Relaxed structures: SrPd2GeP

In SrPd2GeP, every Pd atom was replaced by Cu, Zn or Ag. Each began in the structure of SrPd2GeP, and the atoms and the lattice relaxed within its symmetry.

SrPd2GeP (I4mm), relaxed in LDA (VASP):
{"group": "I4mm", "cell": {"a": 4.25, "c": 9.863}, "sites": [["Ge", "2a", 0, 0, 0.6213], ["P", "2a", 0, 0, 0.3767], ["Pd", "4b", 0, 0.5, 0.2558], ["Sr", "2a", 0, 0, 0.9995]]}

SrPd2GeP (I4mm), relaxed in optB88-vdW (CP2K):
{"group": "I4mm", "cell": {"a": 4.398, "c": 10.068}, "sites": [["Ge", "2a", 0, 0, 0.6227], ["P", "2a", 0, 0, 0.3756], ["Pd", "4b", 0, 0.5, 0.2558], ["Sr", "2a", 0, 0, 0.9992]]}

SrCu2GeP (I4mm), relaxed in PBEsol (our DFT code):
{"group": "I4mm", "cell": {"a": 4.113, "c": 10.005}, "sites": [["Cu", "4b", 0, 0.5, 0.2546], ["Ge", "2a", 0, 0, 0.6233], ["P", "2a", 0, 0, 0.3777], ["Sr", "2a", 0, 0, 0.9989]]}

SrCu2GeP (I4mm), relaxed in LDA (VASP):
{"group": "I4mm", "cell": {"a": 4.077, "c": 9.91}, "sites": [["Cu", "4b", 0, 0.5, 0.2545], ["Ge", "2a", 0, 0, 0.6235], ["P", "2a", 0, 0, 0.3776], ["Sr", "2a", 0, 0, 0.9989]]}

SrCu2GeP (I4mm), relaxed in optB88-vdW (CP2K):
{"group": "I4mm", "cell": {"a": 4.223, "c": 10.25}, "sites": [["Cu", "4b", 0, 0.5, 0.2536], ["Ge", "2a", 0, 0, 0.6246], ["P", "2a", 0, 0, 0.3789], ["Sr", "2a", 0, 0, 0.9984]]}

SrZn2GeP (I4mm), relaxed in PBEsol (our DFT code):
{"group": "I4mm", "cell": {"a": 3.837, "c": 13.69}, "sites": [["Ge", "2a", 0, 0, 0.6329], ["P", "2a", 0, 0, 0.3713], ["Sr", "2a", 0, 0, 0.9878], ["Zn", "4b", 0, 0.5, 0.2585]]}

SrZn2GeP (I4mm), relaxed in LDA (VASP):
{"group": "I4mm", "cell": {"a": 3.799, "c": 13.539}, "sites": [["Ge", "2a", 0, 0, 0.6327], ["P", "2a", 0, 0, 0.3713], ["Sr", "2a", 0, 0, 0.9887], ["Zn", "4b", 0, 0.5, 0.2582]]}

SrZn2GeP (I4mm), relaxed in optB88-vdW (CP2K):
{"group": "I4mm", "cell": {"a": 3.929, "c": 14.015}, "sites": [["Ge", "2a", 0, 0, 0.6334], ["P", "2a", 0, 0, 0.3735], ["Sr", "2a", 0, 0, 0.9847], ["Zn", "4b", 0, 0.5, 0.2587]]}

SrAg2GeP (I4mm), relaxed in PBEsol (our DFT code):
{"group": "I4mm", "cell": {"a": 4.329, "c": 10.682}, "sites": [["Ag", "4b", 0, 0.5, 0.2516], ["Ge", "2a", 0, 0, 0.6149], ["P", "2a", 0, 0, 0.3941], ["Sr", "2a", 0, 0, 0.9968]]}

SrAg2GeP (I4mm), relaxed in LDA (VASP):
{"group": "I4mm", "cell": {"a": 4.288, "c": 10.556}, "sites": [["Ag", "4b", 0, 0.5, 0.2517], ["Ge", "2a", 0, 0, 0.6152], ["P", "2a", 0, 0, 0.3933], ["Sr", "2a", 0, 0, 0.9972]]}

SrAg2GeP (I4mm), relaxed in optB88-vdW (CP2K):
{"group": "I4mm", "cell": {"a": 4.427, "c": 11.064}, "sites": [["Ag", "4b", 0, 0.5, 0.2505], ["Ge", "2a", 0, 0, 0.6148], ["P", "2a", 0, 0, 0.3984], ["Sr", "2a", 0, 0, 0.9949]]}

SrCu2GeP (I4mm), held on the lattice of SrPd2GeP, relaxed in r2SCAN (our DFT code):
{"group": "I4mm", "cell": {"a": 4.326, "c": 9.992}, "sites": [["Cu", "4b", 0, 0.5, 0.2525], ["Ge", "2a", 0, 0, 0.626], ["P", "2a", 0, 0, 0.3782], ["Sr", "2a", 0, 0, 0.9998]]}

SrCu2GeP (I4mm), held on the lattice of SrPd2GeP, relaxed in PBEsol (our DFT code):
{"group": "I4mm", "cell": {"a": 4.284, "c": 9.928}, "sites": [["Cu", "4b", 0, 0.5, 0.2538], ["Ge", "2a", 0, 0, 0.6257], ["P", "2a", 0, 0, 0.3755], ["Sr", "2a", 0, 0, 0.0004]]}

SrCu2GeP (I4mm), held on the lattice of SrPd2GeP, relaxed in LDA (VASP):
{"group": "I4mm", "cell": {"a": 4.25, "c": 9.863}, "sites": [["Cu", "4b", 0, 0.5, 0.2537], ["Ge", "2a", 0, 0, 0.6261], ["P", "2a", 0, 0, 0.3753], ["Sr", "2a", 0, 0, 0.0003]]}

SrCu2GeP (I4mm), held on the lattice of SrPd2GeP, relaxed in optB88-vdW (CP2K):
{"group": "I4mm", "cell": {"a": 4.397, "c": 10.07}, "sites": [["Cu", "4b", 0, 0.5, 0.2527], ["Ge", "2a", 0, 0, 0.6268], ["P", "2a", 0, 0, 0.3769], ["Sr", "2a", 0, 0, 0]]}
